Relaxed structures: HfTiTe4

A uniaxial stress strained HfTiTe4 along [11-20]. Positive strain is tensile. The atoms and the rest of the lattice relaxed, so that the only stress is the imposed one.

HfTiTe4 (P-3m1), -0.5% uniaxial strain along [11-20], relaxed in PBE+D3(BJ):
{"group": "C2/m", "cell": {"a": 6.575, "b": 3.773, "c": 12.942, "beta": 90.12}, "sites": [["Hf", "2c", 0, 0, 0.5], ["Te", "4i", 0.1666, 0.5, 0.8693], ["Te", "4i", 0.1667, 0.5, 0.3579], ["Ti", "2a", 0, 0, 0]]}

HfTiTe4 (P-3m1), -1% uniaxial strain along [11-20], relaxed in PBE+D3(BJ):
{"group": "C2/m", "cell": {"a": 6.583, "b": 3.754, "c": 12.957, "beta": 90.25}, "sites": [["Hf", "2c", 0, 0, 0.5], ["Te", "4i", 0.1666, 0.5, 0.8692], ["Te", "4i", 0.1667, 0.5, 0.3578], ["Ti", "2a", 0, 0, 0]]}

HfTiTe4 (P-3m1), -1.5% uniaxial strain along [11-20], relaxed in PBE+D3(BJ):
{"group": "C2/m", "cell": {"a": 6.59, "b": 3.736, "c": 12.971, "beta": 90.38}, "sites": [["Hf", "2c", 0, 0, 0.5], ["Te", "4i", 0.1666, 0.5, 0.869], ["Te", "4i", 0.1666, 0.5, 0.3577], ["Ti", "2a", 0, 0, 0]]}

HfTiTe4 (P-3m1), -1.5% uniaxial strain along [11-20], other dimensions held, relaxed in PBE+D3(BJ):
{"group": "C2/m", "cell": {"a": 6.569, "b": 3.736, "c": 12.929, "beta": 90.0}, "sites": [["Hf", "2c", 0, 0, 0.5], ["Te", "4i", 0.1677, 0.5, 0.8686], ["Te", "4i", 0.1679, 0.5, 0.3572], ["Ti", "2a", 0, 0, 0]]}
